Relaxed structures: Ti6CoGa2

One point defect at a time was put into Ti6CoGa2: Ti vacancy (13-fold site); Ti vacancy (14-fold site); H interstitial. The perfect cell has 27 atoms. Its lattice was held, and the atoms relaxed.

A neutral Ti vacancy (13-fold site) in Ti6CoGa2 (P-62m), 27-atom cell, relaxed in r2SCAN:
{"group": "Amm2", "cell": {"a": 9.256, "b": 12.636, "c": 7.296}, "sites": [["Co", "2a", 0, 0, 0.0096], ["Co", "4c", 0.3304, 0, 0.9995], ["Ga", "4e", 0.5, 0.1711, 0.4966], ["Ga", "8f", 0.154, 0.1594, 0.5031], ["Ti", "2b", 0.5, 0, 0.2529], ["Ti", "4c", 0.1743, 0, 0.2493], ["Ti", "4c", 0.3473, 0, 0.5992], ["Ti", "4d", 0, 0.196, 0.192], ["Ti", "4e", 0.5, 0.1251, 0.8739], ["Ti", "8f", 0.167, 0.1259, 0.8757], ["Ti", "8f", 0.3185, 0.2005, 0.1992]]}

A neutral Ti vacancy (13-fold site) in Ti6CoGa2 (P-62m), 27-atom cell, relaxed in PBEsol:
{"group": "Amm2", "cell": {"a": 9.159, "b": 12.545, "c": 7.243}, "sites": [["Co", "2a", 0, 0, 0.9923], ["Co", "4c", 0.3304, 0, 0.0006], ["Ga", "4e", 0.5, 0.1708, 0.5028], ["Ga", "8f", 0.1535, 0.1588, 0.4969], ["Ti", "2b", 0.5, 0, 0.7457], ["Ti", "4c", 0.1724, 0, 0.7506], ["Ti", "4c", 0.3463, 0, 0.3991], ["Ti", "4d", 0, 0.1955, 0.8082], ["Ti", "4e", 0.5, 0.1261, 0.1258], ["Ti", "8f", 0.167, 0.1274, 0.1253], ["Ti", "8f", 0.319, 0.2003, 0.8009]]}

A neutral Ti vacancy (13-fold site) in Ti6CoGa2 (P-62m), 27-atom cell, relaxed in r2SCAN+rVV10:
{"group": "Amm2", "cell": {"a": 9.219, "b": 12.607, "c": 7.279}, "sites": [["Co", "2a", 0, 0, 0.9913], ["Co", "4c", 0.3305, 0, 0.0002], ["Ga", "4e", 0.5, 0.171, 0.5032], ["Ga", "8f", 0.1537, 0.1592, 0.4969], ["Ti", "2b", 0.5, 0, 0.7464], ["Ti", "4c", 0.1741, 0, 0.7504], ["Ti", "4c", 0.347, 0, 0.4003], ["Ti", "4d", 0, 0.1959, 0.8082], ["Ti", "4e", 0.5, 0.1254, 0.126], ["Ti", "8f", 0.167, 0.1262, 0.1248], ["Ti", "8f", 0.3185, 0.2005, 0.8008]]}

A neutral Ti vacancy (14-fold site) in Ti6CoGa2 (P-62m), 27-atom cell, relaxed in r2SCAN (doubtful: the result may have an error that comes from the set-up or the analysis):
{"group": "Amm2", "cell": {"a": 9.256, "b": 12.636, "c": 7.296}, "sites": [["Co", "2b", 0.5, 0, 0.9979], ["Co", "4c", 0.1581, 0, 0.0181], ["Ga", "4d", 0, 0.1758, 0.5035], ["Ga", "8f", 0.3257, 0.1699, 0.5036], ["Ti", "2b", 0.5, 0, 0.6016], ["Ti", "4c", 0.1608, 0, 0.5887], ["Ti", "4c", 0.3467, 0, 0.2549], ["Ti", "4d", 0, 0.1216, 0.8593], ["Ti", "4e", 0.5, 0.2001, 0.1996], ["Ti", "8f", 0.162, 0.1834, 0.1965], ["Ti", "8f", 0.3307, 0.1219, 0.8747]]}

A neutral Ti vacancy (14-fold site) in Ti6CoGa2 (P-62m), 27-atom cell, relaxed in PBEsol (doubtful: the result may have an error that comes from the set-up or the analysis):
{"group": "Amm2", "cell": {"a": 9.159, "b": 12.545, "c": 7.243}, "sites": [["Co", "2a", 0, 0, 0.0013], ["Co", "4c", 0.344, 0, 0.9809], ["Ga", "4e", 0.5, 0.1753, 0.497], ["Ga", "8f", 0.1748, 0.1704, 0.4962], ["Ti", "2a", 0, 0, 0.398], ["Ti", "4c", 0.1538, 0, 0.7431], ["Ti", "4c", 0.3395, 0, 0.4106], ["Ti", "4d", 0, 0.2001, 0.7999], ["Ti", "4e", 0.5, 0.1229, 0.1416], ["Ti", "8f", 0.1696, 0.1223, 0.126], ["Ti", "8f", 0.3389, 0.1822, 0.8048]]}

A neutral Ti vacancy (14-fold site) in Ti6CoGa2 (P-62m), 27-atom cell, relaxed in r2SCAN+rVV10 (doubtful: the result may have an error that comes from the set-up or the analysis):
{"group": "Amm2", "cell": {"a": 9.219, "b": 12.607, "c": 7.279}, "sites": [["Co", "2b", 0.5, 0, 0.0021], ["Co", "4c", 0.1578, 0, 0.9815], ["Ga", "4d", 0, 0.1761, 0.4965], ["Ga", "8f", 0.3254, 0.1701, 0.4961], ["Ti", "2b", 0.5, 0, 0.3985], ["Ti", "4c", 0.1605, 0, 0.4121], ["Ti", "4c", 0.3466, 0, 0.7445], ["Ti", "4d", 0, 0.1218, 0.1414], ["Ti", "4e", 0.5, 0.2002, 0.8001], ["Ti", "8f", 0.1617, 0.1828, 0.8035], ["Ti", "8f", 0.3307, 0.1221, 0.1255]]}

A neutral H interstitial in Ti6CoGa2 (P-62m), 27-atom cell, relaxed in r2SCAN:
{"group": "Amm2", "cell": {"a": 9.256, "b": 12.636, "c": 7.296}, "sites": [["Co", "2a", 0, 0, 0.9955], ["Co", "4c", 0.3293, 0, 0.0007], ["Ga", "4e", 0.5, 0.1677, 0.494], ["Ga", "8f", 0.1656, 0.1665, 0.4944], ["H", "2b", 0.5, 0, 0.732], ["Ti", "2a", 0, 0, 0.6003], ["Ti", "2b", 0.5, 0, 0.2458], ["Ti", "4c", 0.1658, 0, 0.2461], ["Ti", "4c", 0.332, 0, 0.5963], ["Ti", "4d", 0, 0.1985, 0.1924], ["Ti", "4e", 0.5, 0.1267, 0.8727], ["Ti", "8f", 0.1664, 0.126, 0.8686], ["Ti", "8f", 0.3331, 0.1989, 0.1937]]}

A neutral H interstitial in Ti6CoGa2 (P-62m), 27-atom cell, relaxed in PBEsol:
{"group": "Amm2", "cell": {"a": 9.159, "b": 12.545, "c": 7.243}, "sites": [["Co", "2a", 0, 0, 0.9953], ["Co", "4c", 0.3293, 0, 0], ["Ga", "4e", 0.5, 0.1673, 0.4947], ["Ga", "8f", 0.1655, 0.1666, 0.4944], ["H", "2b", 0.5, 0, 0.7331], ["Ti", "2a", 0, 0, 0.6003], ["Ti", "2b", 0.5, 0, 0.2471], ["Ti", "4c", 0.1657, 0, 0.2477], ["Ti", "4c", 0.3314, 0, 0.5964], ["Ti", "4d", 0, 0.1982, 0.1922], ["Ti", "4e", 0.5, 0.1279, 0.8721], ["Ti", "8f", 0.1664, 0.127, 0.8675], ["Ti", "8f", 0.3332, 0.1986, 0.1937]]}

A neutral H interstitial in Ti6CoGa2 (P-62m), 27-atom cell, relaxed in r2SCAN+rVV10:
{"group": "Amm2", "cell": {"a": 9.219, "b": 12.607, "c": 7.279}, "sites": [["Co", "2b", 0.5, 0, 0.9955], ["Co", "4c", 0.1705, 0, 0.0005], ["Ga", "4d", 0, 0.1676, 0.494], ["Ga", "8f", 0.3344, 0.1665, 0.4944], ["H", "2a", 0, 0, 0.7325], ["Ti", "2a", 0, 0, 0.2464], ["Ti", "2b", 0.5, 0, 0.6003], ["Ti", "4c", 0.168, 0, 0.5962], ["Ti", "4c", 0.3342, 0, 0.2466], ["Ti", "4d", 0, 0.1271, 0.8724], ["Ti", "4e", 0.5, 0.1985, 0.1924], ["Ti", "8f", 0.1669, 0.1989, 0.1937], ["Ti", "8f", 0.3336, 0.1263, 0.8683]]}
